MnFeCo2Ni8 (Fmm2)

This crystal was derived from FeCoNi4 (Pmm2; itself made from Ni by substitution) by replacing 50% of the Fe by Mn in an ordered pattern.

Structure relaxed by r2SCAN in a DFT program. Relaxed separately: PBEsol and the machine-learned potential MACE-MPA-0.

Computing times, on virtual CPUs of a shared AMD EPYC server
Method | k-points | One run
r2SCAN | 7×7×7 | 2.9 min on 2 CPUs
PBEsol | 7×7×7 | 2.9 min on 1 CPU
r2SCAN (second run) | 7×7×7 | 2 min on 2 CPUs
HSE06 | 7×7×7 | 7.7 min on 16 CPUs
MACE-MPA-0 | n/a | under 1 s on 1 CPU
One run is the wall time to compute the 12-atom cell from scratch, at fixed geometry with those k-points, plus any analysis of its bands, orbitals and charges, which differs between methods.

r2SCAN tends to overstate a metal's moments. The formation energy's elemental references include antiferromagnetic fcc Mn. The density of states is a broadened average over interpolated bands, and can be 20% or more from the value at the Fermi level itself. The spins were started parallel, and another order may lie lower.

The crystal is orthorhombic (Fmm2). Its primitive cell in POSCAR format:
MnFeCo2Ni8
1.0
-2.4969 3.5134 0
-2.4969 -3.5134 0
2.4969 0 7.4635
Mn Fe Co Ni
1 1 2 8
Direct
0.2501 0.7501 0.5003
0.7495 0.2495 0.499
0.0807 0.5807 0.1614
0.5844 0.0844 0.1689
0 0 0.9999
0.5 0.5 0.9999
0.1637 0.1637 0.3274
0.6637 0.6637 0.3274
0.3365 0.3365 0.6729
0.8365 0.8365 0.6729
0.4188 0.9188 0.8377
0.9161 0.4161 0.8323

At 0 K, r2SCAN finds no imaginary vibration at the zone centre. Its r2SCAN energy of mixing from FeCoNi4 and MnCoNi4 in the Pmm2 structure is +3 meV/atom.

Property | r2SCAN | PBEsol | MACE-MPA-0
Formation energy (eV/atom) | −0.057 | −0.009 | −0.020
Spin moment per atom (μB) | 1.31 | 1.12 | n/a
Volume per atom (Å³) | 10.91 | 10.58 | 11.17
Bulk modulus (GPa) | n/a | 212 | 194
Density of states within 0.4 eV of E_F (states/eV per atom) | 0.83 | 1.28 | n/a
Shear modulus (GPa) | n/a | 107 | 98

It has no band gap in r2SCAN, and the states at the Fermi level are mainly Ni d.